Computed properties of Pb3AsO4F3 (P1)

This crystal was derived from Ge3PO4F3 (P1) by replacing P by As, then replacing Ge by Pb.

How was it computed?
Structure relaxed by PBEsol in the program VASP. Also run on that structure: the hybrid HSE06 (VASP) and r2SCAN (GPAW). Relaxed separately: the machine-learned potential SevenNet-0.

Computing times, on virtual CPUs of a shared AMD EPYC server
Method | k-points | One run
PBEsol (VASP) | 6×4×4 | not given
r2SCAN (GPAW) | 6×4×4 | 10 min on 8 CPUs
HSE06 (VASP) | 3×2×2 | not given
HSEsol (VASP) | 3×2×2 | not given
HSE06+BSE (VASP) | 5×4×4 | not given
SevenNet-0 | n/a | under 1 s on 1 CPU
One run is the wall time to compute the 11-atom cell from scratch, at fixed geometry with those k-points, plus any analysis of its bands, orbitals and charges, which differs between methods. The time of a method with +BSE in its name includes its semilocal bands and screening, but not the run whose gap it borrows.

The cell's proportions changed by 26% as it relaxed. Spin-orbit coupling is left out of the properties listed below, though the crystal holds Pb.

Where are the atoms?
The crystal is triclinic (P1). Its primitive cell in extended XYZ format, in Å:
11
Lattice="4.5812 -0.0467 0.3534 -1.5518 6.8828 -0.5612 -1.3302 -3.5734 6.6745" pbc="T T T"
O -2.222 4.58 3.602
O 0.026 3.696 2.333
O -0.236 3.666 5.214
O 1.484 -0.715 4.396
F -0.83 -0.424 6.391
F 3.511 -0.696 2.097
F 1.898 1.556 5.918
As -0.485 4.515 3.737
Pb -1.227 -3.05 6.551
Pb -1.008 0.278 4.232
Pb 2.187 3.942 1.339

As has 4 O at 1.70 to 1.74 Å; Pb has 3 F at 2.27 to 2.66 and 3 O at 2.30 to 2.79 Å.

What does the calculation predict?
Band gap (eV): PBEsol gives 3.67, HSE06 gives 4.98, r2SCAN gives 4.15
Formation energy (eV/atom): PBEsol gives −1.720, SevenNet-0 gives −1.730
Volume per atom (Å³): PBEsol gives 18.72, SevenNet-0 gives 20.43
Bulk modulus (GPa): SevenNet-0 gives 12
Harmonic-mean electron mass (m_e): PBEsol gives 1.223

In PBEsol the gap is nearly direct. Excitons were added by the Bethe-Salpeter equation (HSE06+BSE, in VASP), on PBEsol bands moved rigidly to the gap of HSE06. In tests, such excitons' binding energies lay up to 35% above those of published calculations. The ions are held still. In a polar crystal their screening weakens the real binding, at times severalfold if it is well under 1 eV. The equation's k-mesh and limited bands can put its refractive index 5% off, or 10% near the absorption edge. HSE06's gap is often 1 to 3 eV too narrow in a wide-gap crystal, and about 1 eV in a thin film, which puts the excitons too low by as much, and an index up to 15% too high. In HSE06+BSE, the lowest direct exciton's binding energy is 0.87 eV, the lowest bright exciton's energy is 4.14 eV and the mean refractive index at 589 nm is 2.10. The binding energy counts from the smallest direct gap, and that exciton is dark or weak.

What is known of its stability?
At 0 K, SevenNet-0 finds no imaginary vibration in a supercell of 22 atoms.